Relaxed structures: Ta3Mo3C4

One point defect at a time was put into Ta3Mo3C4: Mo vacancy (site 1 of 3); Ta vacancy (site 1 of 3). The perfect cell has 40 atoms. Its lattice was held, and the atoms relaxed.

A neutral Mo vacancy (site 1 of 3) in Ta3Mo3C4 (P4mm), 40-atom cell, relaxed in r2SCAN:
{"group": "I4mm", "cell": {"a": 6.234, "c": 25.107}, "sites": [["C", "2a", 0, 0, 0.0763], ["C", "2a", 0, 0, 0.4188], ["C", "2a", 0, 0, 0.5836], ["C", "2a", 0, 0, 0.917], ["C", "4b", 0, 0.5, 0.0831], ["C", "4b", 0, 0.5, 0.4177], ["C", "8c", 0.2494, 0.2494, 0.8344], ["C", "8c", 0.2497, 0.2497, 0.1656], ["Mo", "2a", 0, 0, 0.5037], ["Mo", "4b", 0, 0.5, 0.0024], ["Mo", "8c", 0.2329, 0.2329, 0.2497], ["Mo", "8c", 0.2372, 0.2372, 0.0808], ["Ta", "2a", 0, 0, 0.1664], ["Ta", "2a", 0, 0, 0.3347], ["Ta", "2a", 0, 0, 0.6659], ["Ta", "2a", 0, 0, 0.8262], ["Ta", "4b", 0, 0.5, 0.1664], ["Ta", "4b", 0, 0.5, 0.3322], ["Ta", "8c", 0.2454, 0.2454, 0.9199]]}

A neutral Mo vacancy (site 1 of 3) in Ta3Mo3C4 (P4mm), 40-atom cell, relaxed in PBEsol:
{"group": "I4mm", "cell": {"a": 6.195, "c": 25.017}, "sites": [["C", "2a", 0, 0, 0.0768], ["C", "2a", 0, 0, 0.4184], ["C", "2a", 0, 0, 0.5831], ["C", "2a", 0, 0, 0.918], ["C", "4b", 0, 0.5, 0.0831], ["C", "4b", 0, 0.5, 0.4177], ["C", "8c", 0.2495, 0.2495, 0.1655], ["C", "8c", 0.2498, 0.2498, 0.8341], ["Mo", "2a", 0, 0, 0.503], ["Mo", "4b", 0, 0.5, 0.0022], ["Mo", "8c", 0.2383, 0.2383, 0.0814], ["Mo", "8c", 0.2416, 0.2416, 0.2495], ["Ta", "2a", 0, 0, 0.1672], ["Ta", "2a", 0, 0, 0.3338], ["Ta", "2a", 0, 0, 0.6658], ["Ta", "2a", 0, 0, 0.8279], ["Ta", "4b", 0, 0.5, 0.1672], ["Ta", "4b", 0, 0.5, 0.3317], ["Ta", "8c", 0.2458, 0.2458, 0.9195]]}

A neutral Ta vacancy (site 1 of 3) in Ta3Mo3C4 (P4mm), 40-atom cell, relaxed in r2SCAN:
{"group": "I4mm", "cell": {"a": 6.234, "c": 25.107}, "sites": [["C", "2a", 0, 0, 0.08], ["C", "2a", 0, 0, 0.4213], ["C", "2a", 0, 0, 0.5914], ["C", "2a", 0, 0, 0.9141], ["C", "4b", 0, 0.5, 0.0835], ["C", "4b", 0, 0.5, 0.4161], ["C", "8c", 0.2465, 0.2465, 0.8321], ["C", "8c", 0.2478, 0.2478, 0.6674], ["Mo", "2a", 0, 0, 0.0009], ["Mo", "2a", 0, 0, 0.5046], ["Mo", "4b", 0, 0.5, 0.0018], ["Mo", "8c", 0.2124, 0.2124, 0.2518], ["Mo", "8c", 0.2389, 0.2389, 0.5794], ["Ta", "2a", 0, 0, 0.162], ["Ta", "2a", 0, 0, 0.6824], ["Ta", "2a", 0, 0, 0.8274], ["Ta", "4b", 0, 0.5, 0.1663], ["Ta", "4b", 0, 0.5, 0.3317], ["Ta", "8c", 0.247, 0.247, 0.4159]]}

A neutral Ta vacancy (site 1 of 3) in Ta3Mo3C4 (P4mm), 40-atom cell, relaxed in PBEsol:
{"group": "I4mm", "cell": {"a": 6.195, "c": 25.017}, "sites": [["C", "2a", 0, 0, 0.0798], ["C", "2a", 0, 0, 0.421], ["C", "2a", 0, 0, 0.589], ["C", "2a", 0, 0, 0.9144], ["C", "4b", 0, 0.5, 0.0834], ["C", "4b", 0, 0.5, 0.4166], ["C", "8c", 0.2486, 0.2486, 0.8321], ["C", "8c", 0.249, 0.249, 0.6677], ["Mo", "2a", 0, 0, 0.0001], ["Mo", "2a", 0, 0, 0.5043], ["Mo", "4b", 0, 0.5, 0.0017], ["Mo", "8c", 0.2166, 0.2166, 0.2514], ["Mo", "8c", 0.2422, 0.2422, 0.5811], ["Ta", "2a", 0, 0, 0.1626], ["Ta", "2a", 0, 0, 0.6756], ["Ta", "2a", 0, 0, 0.8279], ["Ta", "4b", 0, 0.5, 0.1668], ["Ta", "4b", 0, 0.5, 0.3318], ["Ta", "8c", 0.247, 0.247, 0.4162]]}
